Relaxed structures: Rh4AgLi

Shear strain was applied to Rh4AgLi between [010] and [001]. The strain is the decrease of the right angle between them, in hundredths of a radian. Indices refer to the conventional cell of the ordered crystal (Pmmm). Only the atoms relaxed in the strained cells.

Rh4AgLi (Pmmm), relaxed in r2SCAN (our DFT code):
{"group": "Pmmm", "cell": {"a": 2.722, "b": 3.798, "c": 8.128}, "sites": [["Ag", "1a", 0, 0, 0], ["Li", "1h", 0.5, 0.5, 0.5], ["Rh", "2q", 0, 0, 0.3434], ["Rh", "2t", 0.5, 0.5, 0.1982]]}

Rh4AgLi (Pmmm), relaxed in PBEsol (our DFT code):
{"group": "Pmmm", "cell": {"a": 2.703, "b": 3.779, "c": 8.051}, "sites": [["Ag", "1a", 0, 0, 0], ["Li", "1h", 0.5, 0.5, 0.5], ["Rh", "2q", 0, 0, 0.3431], ["Rh", "2t", 0.5, 0.5, 0.1944]]}

Rh4AgLi (Pmmm), relaxed in WC (GPAW):
{"group": "Pmmm", "cell": {"a": 2.715, "b": 3.803, "c": 8.097}, "sites": [["Ag", "1a", 0, 0, 0], ["Li", "1h", 0.5, 0.5, 0.5], ["Rh", "2q", 0, 0, 0.3426], ["Rh", "2t", 0.5, 0.5, 0.1931]]}

Rh4AgLi (Pmmm), relaxed in HSE06 (our DFT code):
{"group": "Pmmm", "cell": {"a": 2.721, "b": 3.77, "c": 8.137}, "sites": [["Ag", "1a", 0, 0, 0], ["Li", "1h", 0.5, 0.5, 0.5], ["Rh", "2q", 0, 0, 0.3438], ["Rh", "2t", 0.5, 0.5, 0.2016]]}

Rh4AgLi (Pmmm), relaxed in HISS+SOC (our DFT code):
{"group": "Pmmm", "cell": {"a": 2.726, "b": 3.759, "c": 8.121}, "sites": [["Ag", "1a", 0, 0, 0], ["Li", "1h", 0.5, 0.5, 0.5], ["Rh", "2q", 0, 0, 0.3443], ["Rh", "2t", 0.5, 0.5, 0.202]]}

Rh4AgLi (Pmmm), +1.2% shear strain between [010] and [001], relaxed in r2SCAN (our DFT code):
{"group": "P2/m", "cell": {"a": 3.799, "b": 2.722, "c": 8.128, "beta": 90.69}, "sites": [["Ag", "1a", 0, 0, 0], ["Li", "1h", 0.5, 0.5, 0.5], ["Rh", "2m", 0.0011, 0, 0.3434], ["Rh", "2n", 0.4998, 0.5, 0.1982]]}

Rh4AgLi (Pmmm), +1.2% shear strain between [010] and [001], relaxed in PBEsol (our DFT code):
{"group": "P2/m", "cell": {"a": 3.779, "b": 2.703, "c": 8.051, "beta": 90.69}, "sites": [["Ag", "1a", 0, 0, 0], ["Li", "1h", 0.5, 0.5, 0.5], ["Rh", "2m", 0.0013, 0, 0.3431], ["Rh", "2n", 0.4998, 0.5, 0.8055]]}

Rh4AgLi (Pmmm), +1.2% shear strain between [010] and [001], relaxed in HSE06 (our DFT code):
{"group": "P2/m", "cell": {"a": 3.769, "b": 2.721, "c": 8.138, "beta": 90.69}, "sites": [["Ag", "1a", 0, 0, 0], ["Li", "1h", 0.5, 0.5, 0.5], ["Rh", "2m", 0.001, 0, 0.3438], ["Rh", "2n", 0.4998, 0.5, 0.2017]]}

Rh4AgLi (Pmmm), +1.2% shear strain between [010] and [001], relaxed in HISS+SOC (our DFT code):
{"group": "P2/m", "cell": {"a": 3.759, "b": 2.726, "c": 8.123, "beta": 90.69}, "sites": [["Ag", "1a", 0, 0, 0], ["Li", "1h", 0.5, 0.5, 0.5], ["Rh", "2m", 0.0007, 0, 0.3443], ["Rh", "2n", 0.4999, 0.5, 0.2021]]}

Rh4AgLi (Pmmm), +2.4% shear strain between [010] and [001], relaxed in r2SCAN (our DFT code):
{"group": "P2/m", "cell": {"a": 3.8, "b": 2.722, "c": 8.128, "beta": 91.38}, "sites": [["Ag", "1a", 0, 0, 0], ["Li", "1h", 0.5, 0.5, 0.5], ["Rh", "2m", 0.0021, 0, 0.3435], ["Rh", "2n", 0.4996, 0.5, 0.1983]]}

Rh4AgLi (Pmmm), +2.4% shear strain between [010] and [001], relaxed in PBEsol (our DFT code):
{"group": "P2/m", "cell": {"a": 3.779, "b": 2.703, "c": 8.052, "beta": 91.38}, "sites": [["Ag", "1a", 0, 0, 0], ["Li", "1h", 0.5, 0.5, 0.5], ["Rh", "2m", 0.0025, 0, 0.3431], ["Rh", "2n", 0.4997, 0.5, 0.8054]]}

Rh4AgLi (Pmmm), +2.4% shear strain between [010] and [001], relaxed in HSE06 (our DFT code):
{"group": "P2/m", "cell": {"a": 3.769, "b": 2.721, "c": 8.139, "beta": 91.38}, "sites": [["Ag", "1a", 0, 0, 0], ["Li", "1h", 0.5, 0.5, 0.5], ["Rh", "2m", 0.002, 0, 0.3438], ["Rh", "2n", 0.4996, 0.5, 0.2018]]}

Rh4AgLi (Pmmm), +2.4% shear strain between [010] and [001], relaxed in HISS+SOC (our DFT code):
{"group": "P2/m", "cell": {"a": 3.759, "b": 2.726, "c": 8.123, "beta": 91.38}, "sites": [["Ag", "1a", 0, 0, 0], ["Li", "1h", 0.5, 0.5, 0.5], ["Rh", "2m", 0.0014, 0, 0.3443], ["Rh", "2n", 0.4998, 0.5, 0.2022]]}

Rh4AgLi (Pmmm), +3.6% shear strain between [010] and [001], relaxed in r2SCAN (our DFT code):
{"group": "P2/m", "cell": {"a": 3.8, "b": 2.722, "c": 8.129, "beta": 92.06}, "sites": [["Ag", "1a", 0, 0, 0], ["Li", "1h", 0.5, 0.5, 0.5], ["Rh", "2m", 0.0032, 0, 0.3435], ["Rh", "2n", 0.4994, 0.5, 0.1985]]}

Rh4AgLi (Pmmm), +3.6% shear strain between [010] and [001], relaxed in PBEsol (our DFT code):
{"group": "P2/m", "cell": {"a": 3.779, "b": 2.703, "c": 8.053, "beta": 92.06}, "sites": [["Ag", "1a", 0, 0, 0], ["Li", "1h", 0.5, 0.5, 0.5], ["Rh", "2m", 0.0038, 0, 0.3431], ["Rh", "2n", 0.4995, 0.5, 0.8053]]}

Rh4AgLi (Pmmm), +3.6% shear strain between [010] and [001], relaxed in WC (GPAW):
{"group": "P2/m", "cell": {"a": 3.804, "b": 2.715, "c": 8.099, "beta": 92.06}, "sites": [["Ag", "1a", 0, 0, 0], ["Li", "1h", 0.5, 0.5, 0.5], ["Rh", "2m", 0.0036, 0, 0.3427], ["Rh", "2n", 0.4997, 0.5, 0.8066]]}

Rh4AgLi (Pmmm), +3.6% shear strain between [010] and [001], relaxed in HSE06 (our DFT code):
{"group": "P2/m", "cell": {"a": 3.77, "b": 2.721, "c": 8.139, "beta": 92.06}, "sites": [["Ag", "1a", 0, 0, 0], ["Li", "1h", 0.5, 0.5, 0.5], ["Rh", "2m", 0.003, 0, 0.3439], ["Rh", "2n", 0.4993, 0.5, 0.202]]}

Rh4AgLi (Pmmm), +3.6% shear strain between [010] and [001], relaxed in HISS+SOC (our DFT code):
{"group": "P2/m", "cell": {"a": 3.759, "b": 2.726, "c": 8.124, "beta": 92.06}, "sites": [["Ag", "1a", 0, 0, 0], ["Li", "1h", 0.5, 0.5, 0.5], ["Rh", "2m", 0.0021, 0, 0.3444], ["Rh", "2n", 0.4996, 0.5, 0.2023]]}
